Relaxed structures: Hf4ZrTiN4O6

Hydrostatic pressure was applied to Hf4ZrTiN4O6. The atoms and the lattice relaxed at each pressure.

Hf4ZrTiN4O6 (Cm), relaxed in PBEsol (VASP):
{"group": "Cm", "cell": {"a": 10.35, "b": 3.975, "c": 10.423, "beta": 90.54}, "sites": [["Hf", "2a", 0.192, 0, 0.5015], ["Hf", "2a", 0.3075, 0.5, 0.9952], ["Hf", "2a", 0.356, 0.5, 0.3078], ["Hf", "2a", 0.3572, 0.5, 0.6985], ["N", "2a", 0.1915, 0.5, 0.824], ["N", "2a", 0.2002, 0.5, 0.168], ["N", "2a", 0.2976, 0, 0.6794], ["N", "2a", 0.3004, 0, 0.3308], ["O", "2a", 0.0432, 0, 0.3696], ["O", "2a", 0.0463, 0, 0.6381], ["O", "2a", 0.2476, 0, 0.9935], ["O", "2a", 0.2548, 0.5, 0.5036], ["O", "2a", 0.4531, 0.5, 0.1347], ["O", "2a", 0.4623, 0.5, 0.8671], ["Ti", "2a", 0.1472, 0, 0.7997], ["Zr", "2a", 0.1431, 0, 0.1885]]}

Hf4ZrTiN4O6 (Cm), at 2 GPa, relaxed in r2SCAN (VASP):
{"group": "Cm", "cell": {"a": 10.343, "b": 3.975, "c": 10.426, "beta": 90.59}, "sites": [["Hf", "2a", 0.1916, 0, 0.5017], ["Hf", "2a", 0.308, 0.5, 0.9952], ["Hf", "2a", 0.3561, 0.5, 0.3084], ["Hf", "2a", 0.3577, 0.5, 0.6979], ["N", "2a", 0.1914, 0.5, 0.8241], ["N", "2a", 0.1997, 0.5, 0.1674], ["N", "2a", 0.2983, 0, 0.6792], ["N", "2a", 0.3009, 0, 0.3312], ["O", "2a", 0.0429, 0, 0.3697], ["O", "2a", 0.0462, 0, 0.6379], ["O", "2a", 0.2485, 0, 0.9929], ["O", "2a", 0.254, 0.5, 0.5036], ["O", "2a", 0.4525, 0.5, 0.1349], ["O", "2a", 0.4625, 0.5, 0.8672], ["Ti", "2a", 0.1471, 0, 0.8006], ["Zr", "2a", 0.1426, 0, 0.188]]}

Hf4ZrTiN4O6 (Cm), at 2 GPa, relaxed in PBEsol (VASP):
{"group": "Cm", "cell": {"a": 10.309, "b": 3.964, "c": 10.382, "beta": 90.55}, "sites": [["Hf", "2a", 0.1924, 0, 0.5017], ["Hf", "2a", 0.3071, 0.5, 0.9951], ["Hf", "2a", 0.356, 0.5, 0.308], ["Hf", "2a", 0.3575, 0.5, 0.6983], ["N", "2a", 0.1908, 0.5, 0.8237], ["N", "2a", 0.1996, 0.5, 0.1679], ["N", "2a", 0.2982, 0, 0.6796], ["N", "2a", 0.3009, 0, 0.3306], ["O", "2a", 0.0432, 0, 0.3698], ["O", "2a", 0.0463, 0, 0.6378], ["O", "2a", 0.2471, 0, 0.9931], ["O", "2a", 0.2552, 0.5, 0.5036], ["O", "2a", 0.4529, 0.5, 0.1343], ["O", "2a", 0.4627, 0.5, 0.8676], ["Ti", "2a", 0.1471, 0, 0.8004], ["Zr", "2a", 0.1429, 0, 0.1884]]}

Hf4ZrTiN4O6 (Cm), at 4 GPa, relaxed in r2SCAN (VASP):
{"group": "Cm", "cell": {"a": 10.305, "b": 3.965, "c": 10.387, "beta": 90.61}, "sites": [["Hf", "2a", 0.1919, 0, 0.5019], ["Hf", "2a", 0.3076, 0.5, 0.995], ["Hf", "2a", 0.3561, 0.5, 0.3086], ["Hf", "2a", 0.358, 0.5, 0.6977], ["N", "2a", 0.1907, 0.5, 0.8239], ["N", "2a", 0.1991, 0.5, 0.1674], ["N", "2a", 0.2989, 0, 0.6795], ["N", "2a", 0.3013, 0, 0.3311], ["O", "2a", 0.043, 0, 0.3699], ["O", "2a", 0.0462, 0, 0.6376], ["O", "2a", 0.2481, 0, 0.9926], ["O", "2a", 0.2544, 0.5, 0.5036], ["O", "2a", 0.4523, 0.5, 0.1346], ["O", "2a", 0.4629, 0.5, 0.8677], ["Ti", "2a", 0.147, 0, 0.8011], ["Zr", "2a", 0.1424, 0, 0.1879]]}

Hf4ZrTiN4O6 (Cm), at 4 GPa, relaxed in PBEsol (VASP):
{"group": "Cm", "cell": {"a": 10.271, "b": 3.954, "c": 10.342, "beta": 90.56}, "sites": [["Hf", "2a", 0.1928, 0, 0.5019], ["Hf", "2a", 0.3068, 0.5, 0.995], ["Hf", "2a", 0.3561, 0.5, 0.3082], ["Hf", "2a", 0.3578, 0.5, 0.6981], ["N", "2a", 0.19, 0.5, 0.8235], ["N", "2a", 0.199, 0.5, 0.1679], ["N", "2a", 0.2988, 0, 0.6799], ["N", "2a", 0.3013, 0, 0.3305], ["O", "2a", 0.0433, 0, 0.3701], ["O", "2a", 0.0463, 0, 0.6375], ["O", "2a", 0.2466, 0, 0.9928], ["O", "2a", 0.2557, 0.5, 0.5036], ["O", "2a", 0.4527, 0.5, 0.1339], ["O", "2a", 0.4631, 0.5, 0.8681], ["Ti", "2a", 0.1471, 0, 0.8009], ["Zr", "2a", 0.1427, 0, 0.1882]]}

Hf4ZrTiN4O6 (Cm), at 6 GPa, relaxed in r2SCAN (VASP):
{"group": "Cm", "cell": {"a": 10.269, "b": 3.956, "c": 10.35, "beta": 90.62}, "sites": [["Hf", "2a", 0.1923, 0, 0.502], ["Hf", "2a", 0.3073, 0.5, 0.9949], ["Hf", "2a", 0.3561, 0.5, 0.3088], ["Hf", "2a", 0.3582, 0.5, 0.6975], ["N", "2a", 0.19, 0.5, 0.8236], ["N", "2a", 0.1986, 0.5, 0.1674], ["N", "2a", 0.2995, 0, 0.6797], ["N", "2a", 0.3017, 0, 0.3309], ["O", "2a", 0.0431, 0, 0.3702], ["O", "2a", 0.0462, 0, 0.6373], ["O", "2a", 0.2477, 0, 0.9923], ["O", "2a", 0.2547, 0.5, 0.5036], ["O", "2a", 0.4522, 0.5, 0.1342], ["O", "2a", 0.4632, 0.5, 0.8681], ["Ti", "2a", 0.1469, 0, 0.8016], ["Zr", "2a", 0.1423, 0, 0.1877]]}

Hf4ZrTiN4O6 (Cm), at 6 GPa, relaxed in PBEsol (VASP):
{"group": "Cm", "cell": {"a": 10.234, "b": 3.945, "c": 10.304, "beta": 90.58}, "sites": [["Hf", "2a", 0.1932, 0, 0.5021], ["Hf", "2a", 0.3064, 0.5, 0.9948], ["Hf", "2a", 0.3561, 0.5, 0.3084], ["Hf", "2a", 0.358, 0.5, 0.6979], ["N", "2a", 0.1893, 0.5, 0.8232], ["N", "2a", 0.1985, 0.5, 0.1679], ["N", "2a", 0.2994, 0, 0.6802], ["N", "2a", 0.3018, 0, 0.3303], ["O", "2a", 0.0434, 0, 0.3703], ["O", "2a", 0.0464, 0, 0.6372], ["O", "2a", 0.2462, 0, 0.9925], ["O", "2a", 0.256, 0.5, 0.5037], ["O", "2a", 0.4525, 0.5, 0.1336], ["O", "2a", 0.4634, 0.5, 0.8686], ["Ti", "2a", 0.147, 0, 0.8013], ["Zr", "2a", 0.1425, 0, 0.1881]]}
